Relaxed structures: AgP2SbSe6

Sheets with different numbers of (001) layers were taken from layered AgP2SbSe6, stacked as in the bulk. Each sheet stands free in vacuum, and its atoms and in-plane lattice relaxed.

AgP2SbSe6 (C2), relaxed in r2SCAN+D3(BJ) (VASP):
{"group": "C2", "cell": {"a": 6.564, "b": 11.501, "c": 7.111, "beta": 107.39}, "sites": [["Ag", "2a", 0, 0.3306, 0], ["P", "4c", 0.0522, 0.0039, 0.1661], ["Sb", "2a", 0, 0.6712, 0], ["Se", "4c", 0.239, 0.0019, 0.7439], ["Se", "4c", 0.2401, 0.1619, 0.2641], ["Se", "4c", 0.2436, 0.8481, 0.2671]]}

A sheet of AgP2SbSe6 (C2), 1 layer, relaxed in r2SCAN+D3(BJ) (VASP):
10
Lattice="6.6131 0 0 -3.3066 5.7271 0 0 0 16.6662" pbc="T T F"
Se 1.053 1.763 6.551
Se 4.34 3.876 6.551
Se 1.22 5.701 6.551
P 3.307 5.689 7.205
Ag 3.307 1.871 8.333
Sb 0 3.78 8.333
P 3.307 5.689 9.461
Se 5.56 1.763 10.116
Se 2.274 3.876 10.116
Se -1.22 5.701 10.116

A sheet of AgP2SbSe6 (C2), 1 layer, relaxed in PBE+D3(BJ) (GPAW):
10
Lattice="6.5898 0 0 -3.2949 5.707 0 0 0 16.6662" pbc="T T F"
Se 1.068 1.776 6.534
Se 4.332 3.837 6.534
Se 1.19 5.687 6.534
P 3.295 5.669 7.197
Ag 3.295 1.864 8.333
Sb 0 3.767 8.333
P 3.295 5.669 9.47
Se 5.522 1.776 10.132
Se 2.258 3.837 10.132
Se -1.19 5.687 10.132

A sheet of AgP2SbSe6 (C2), 2 layers, relaxed in r2SCAN+D3(BJ) (VASP):
20
Lattice="6.5861 0 0 -3.293 5.7368 0 0 0 23.3429" pbc="T T F"
Se 4.484 0.063 6.508
Se 1.125 1.708 6.475
Se 4.24 3.832 6.491
P 3.288 5.696 7.118
Sb 0.004 3.779 8.186
Ag 3.314 1.91 8.475
P 3.3 5.697 9.374
Se -1.192 5.626 10.019
Se -0.954 1.798 10.077
Se 2.197 3.929 10.053
Se 3.064 1.798 13.266
Se -0.087 3.929 13.29
Se 3.302 5.626 13.324
P -1.191 5.697 13.969
Ag 5.382 1.91 14.868
Sb 2.105 3.779 15.157
P -1.178 5.696 16.224
Se 4.212 0.063 16.835
Se 0.985 1.708 16.868
Se -2.13 3.832 16.852

A sheet of AgP2SbSe6 (C2), 2 layers, relaxed in PBE+D3(BJ) (GPAW):
20
Lattice="6.5544 0 0 -3.2772 5.6974 0 0 0 23.3429" pbc="T T F"
Se 1.274 1.653 6.549
Se 4.419 0.231 6.595
Se 4.087 3.7 6.565
P 3.268 5.663 7.14
Sb 0 3.751 8.123
Ag 3.327 1.876 8.86
P 3.29 5.66 9.408
Se 2.062 3.943 10.104
Se -1.163 5.451 10.096
Se -0.828 1.875 10.163
Se 2.928 1.875 13.18
Se 0.038 3.943 13.239
Se 3.263 5.451 13.247
P -1.19 5.66 13.935
Ag 5.327 1.876 14.483
Sb 2.099 3.751 15.22
P -1.168 5.663 16.203
Se 4.234 0.231 16.748
Se 0.826 1.653 16.794
Se -1.988 3.7 16.778
